Relaxed structures: CaCdOS

A uniaxial stress strained CaCdOS along [0001]. Positive strain is tensile. The atoms and the rest of the lattice relaxed, so that the only stress is the imposed one.

CaCdOS (P63mc), relaxed in HSE06 (VASP):
{"group": "P6_3mc", "cell": {"a": 3.851, "c": 12.307}, "sites": [["Ca", "2b", "1/3", "2/3", 0.994], ["Cd", "2a", 0, 0, 0.2265], ["O", "2a", 0, 0, 0.0533], ["S", "2b", "1/3", "2/3", 0.3265]]}

CaCdOS (P63mc), relaxed in r2SCAN (VASP):
{"group": "P6_3mc", "cell": {"a": 3.848, "c": 12.276}, "sites": [["Ca", "2b", "1/3", "2/3", 0.9934], ["Cd", "2a", 0, 0, 0.2265], ["O", "2a", 0, 0, 0.0528], ["S", "2b", "1/3", "2/3", 0.3276]]}

CaCdOS (P63mc), relaxed in SCAN (VASP):
{"group": "P6_3mc", "cell": {"a": 3.839, "c": 12.215}, "sites": [["Ca", "2b", "1/3", "2/3", 0.9937], ["Cd", "2a", 0, 0, 0.2265], ["O", "2a", 0, 0, 0.0523], ["S", "2b", "1/3", "2/3", 0.3278]]}

CaCdOS (P63mc), relaxed in LDA (SIESTA):
{"group": "P6_3mc", "cell": {"a": 3.775, "c": 11.978}, "sites": [["Ca", "2b", "1/3", "2/3", 0.9938], ["Cd", "2a", 0, 0, 0.2262], ["O", "2a", 0, 0, 0.0507], ["S", "2b", "1/3", "2/3", 0.3296]]}

CaCdOS (P63mc), +0.5% uniaxial strain along [0001], relaxed in HSE06 (VASP):
{"group": "P6_3mc", "cell": {"a": 3.845, "c": 12.37}, "sites": [["Ca", "2b", "1/3", "2/3", 0.9939], ["Cd", "2a", 0, 0, 0.2262], ["O", "2a", 0, 0, 0.0537], ["S", "2b", "1/3", "2/3", 0.3265]]}

CaCdOS (P63mc), +0.5% uniaxial strain along [0001], relaxed in PBEsol (Quantum ESPRESSO):
{"group": "P6_3mc", "cell": {"a": 3.81, "c": 12.19}, "sites": [["Ca", "2b", "1/3", "2/3", 0.994], ["Cd", "2a", 0, 0, 0.2262], ["O", "2a", 0, 0, 0.0521], ["S", "2b", "1/3", "2/3", 0.328]]}

CaCdOS (P63mc), +0.5% uniaxial strain along [0001], relaxed in r2SCAN (VASP):
{"group": "P6_3mc", "cell": {"a": 3.843, "c": 12.334}, "sites": [["Ca", "2b", "1/3", "2/3", 0.9933], ["Cd", "2a", 0, 0, 0.2262], ["O", "2a", 0, 0, 0.0532], ["S", "2b", "1/3", "2/3", 0.3277]]}

CaCdOS (P63mc), +0.5% uniaxial strain along [0001], relaxed in SCAN (VASP):
{"group": "P6_3mc", "cell": {"a": 3.834, "c": 12.279}, "sites": [["Ca", "2b", "1/3", "2/3", 0.9936], ["Cd", "2a", 0, 0, 0.2262], ["O", "2a", 0, 0, 0.0527], ["S", "2b", "1/3", "2/3", 0.3278]]}

CaCdOS (P63mc), +0.5% uniaxial strain along [0001], relaxed in LDA (SIESTA):
{"group": "P6_3mc", "cell": {"a": 3.769, "c": 12.031}, "sites": [["Ca", "2b", "1/3", "2/3", 0.9937], ["Cd", "2a", 0, 0, 0.2259], ["O", "2a", 0, 0, 0.0511], ["S", "2b", "1/3", "2/3", 0.3295]]}

CaCdOS (P63mc), +1% uniaxial strain along [0001], relaxed in HSE06 (VASP):
{"group": "P6_3mc", "cell": {"a": 3.839, "c": 12.432}, "sites": [["Ca", "2b", "1/3", "2/3", 0.9938], ["Cd", "2a", 0, 0, 0.2259], ["O", "2a", 0, 0, 0.0541], ["S", "2b", "1/3", "2/3", 0.3265]]}

CaCdOS (P63mc), +1% uniaxial strain along [0001], relaxed in PBEsol (Quantum ESPRESSO):
{"group": "P6_3mc", "cell": {"a": 3.805, "c": 12.251}, "sites": [["Ca", "2b", "1/3", "2/3", 0.9939], ["Cd", "2a", 0, 0, 0.2259], ["O", "2a", 0, 0, 0.0525], ["S", "2b", "1/3", "2/3", 0.328]]}

CaCdOS (P63mc), +1% uniaxial strain along [0001], relaxed in r2SCAN (VASP):
{"group": "P6_3mc", "cell": {"a": 3.837, "c": 12.396}, "sites": [["Ca", "2b", "1/3", "2/3", 0.9932], ["Cd", "2a", 0, 0, 0.2259], ["O", "2a", 0, 0, 0.0536], ["S", "2b", "1/3", "2/3", 0.3276]]}

CaCdOS (P63mc), +1% uniaxial strain along [0001], relaxed in SCAN (VASP) (doubtful: the pseudopotential, basis or grid may have caused an error):
{"group": "P6_3mc", "cell": {"a": 3.826, "c": 12.34}, "sites": [["Ca", "2b", "1/3", "2/3", 0.9927], ["Cd", "2a", 0, 0, 0.2261], ["O", "2a", 0, 0, 0.0534], ["S", "2b", "1/3", "2/3", 0.3281]]}

CaCdOS (P63mc), +1% uniaxial strain along [0001], relaxed in LDA (SIESTA):
{"group": "P6_3mc", "cell": {"a": 3.764, "c": 12.091}, "sites": [["Ca", "2b", "1/3", "2/3", 0.9936], ["Cd", "2a", 0, 0, 0.2257], ["O", "2a", 0, 0, 0.0516], ["S", "2b", "1/3", "2/3", 0.3295]]}

CaCdOS (P63mc), +1.5% uniaxial strain along [0001], relaxed in HSE06 (VASP):
{"group": "P6_3mc", "cell": {"a": 3.834, "c": 12.493}, "sites": [["Ca", "2b", "1/3", "2/3", 0.9938], ["Cd", "2a", 0, 0, 0.2256], ["O", "2a", 0, 0, 0.0545], ["S", "2b", "1/3", "2/3", 0.3264]]}

CaCdOS (P63mc), +1.5% uniaxial strain along [0001], relaxed in PBEsol (Quantum ESPRESSO):
{"group": "P6_3mc", "cell": {"a": 3.799, "c": 12.311}, "sites": [["Ca", "2b", "1/3", "2/3", 0.9938], ["Cd", "2a", 0, 0, 0.2256], ["O", "2a", 0, 0, 0.0529], ["S", "2b", "1/3", "2/3", 0.328]]}

CaCdOS (P63mc), +1.5% uniaxial strain along [0001], relaxed in r2SCAN (VASP):
{"group": "P6_3mc", "cell": {"a": 3.832, "c": 12.457}, "sites": [["Ca", "2b", "1/3", "2/3", 0.9931], ["Cd", "2a", 0, 0, 0.2256], ["O", "2a", 0, 0, 0.054], ["S", "2b", "1/3", "2/3", 0.3276]]}

CaCdOS (P63mc), +1.5% uniaxial strain along [0001], relaxed in SCAN (VASP) (doubtful: the pseudopotential, basis or grid may have caused an error):
{"group": "P6_3mc", "cell": {"a": 3.821, "c": 12.401}, "sites": [["Ca", "2b", "1/3", "2/3", 0.9928], ["Cd", "2a", 0, 0, 0.2257], ["O", "2a", 0, 0, 0.0538], ["S", "2b", "1/3", "2/3", 0.3279]]}

CaCdOS (P63mc), +1.5% uniaxial strain along [0001], relaxed in LDA (SIESTA):
{"group": "P6_3mc", "cell": {"a": 3.758, "c": 12.151}, "sites": [["Ca", "2b", "1/3", "2/3", 0.9935], ["Cd", "2a", 0, 0, 0.2254], ["O", "2a", 0, 0, 0.052], ["S", "2b", "1/3", "2/3", 0.3295]]}

CaCdOS (P63mc), +1.5% uniaxial strain along [0001], other dimensions held, relaxed in HSE06 (VASP):
{"group": "P6_3mc", "cell": {"a": 3.85, "c": 12.493}, "sites": [["Ca", "2b", "1/3", "2/3", 0.9942], ["Cd", "2a", 0, 0, 0.2258], ["O", "2a", 0, 0, 0.0544], ["S", "2b", "1/3", "2/3", 0.3259]]}

CaCdOS (P63mc), +1.5% uniaxial strain along [0001], other dimensions held, relaxed in PBEsol (Quantum ESPRESSO):
{"group": "P6_3mc", "cell": {"a": 3.816, "c": 12.311}, "sites": [["Ca", "2b", "1/3", "2/3", 0.9942], ["Cd", "2a", 0, 0, 0.2259], ["O", "2a", 0, 0, 0.0528], ["S", "2b", "1/3", "2/3", 0.3275]]}

CaCdOS (P63mc), +1.5% uniaxial strain along [0001], other dimensions held, relaxed in r2SCAN (VASP):
{"group": "P6_3mc", "cell": {"a": 3.849, "c": 12.457}, "sites": [["Ca", "2b", "1/3", "2/3", 0.9935], ["Cd", "2a", 0, 0, 0.2258], ["O", "2a", 0, 0, 0.0539], ["S", "2b", "1/3", "2/3", 0.3271]]}

CaCdOS (P63mc), +1.5% uniaxial strain along [0001], other dimensions held, relaxed in SCAN (VASP) (doubtful: the pseudopotential, basis or grid may have caused an error):
{"group": "P6_3mc", "cell": {"a": 3.839, "c": 12.401}, "sites": [["Ca", "2b", "1/3", "2/3", 0.9933], ["Cd", "2a", 0, 0, 0.2259], ["O", "2a", 0, 0, 0.0537], ["S", "2b", "1/3", "2/3", 0.3274]]}

CaCdOS (P63mc), +1.5% uniaxial strain along [0001], other dimensions held, relaxed in LDA (SIESTA):
{"group": "P6_3mc", "cell": {"a": 3.776, "c": 12.151}, "sites": [["Ca", "2b", "1/3", "2/3", 0.9939], ["Cd", "2a", 0, 0, 0.2256], ["O", "2a", 0, 0, 0.0519], ["S", "2b", "1/3", "2/3", 0.3289]]}
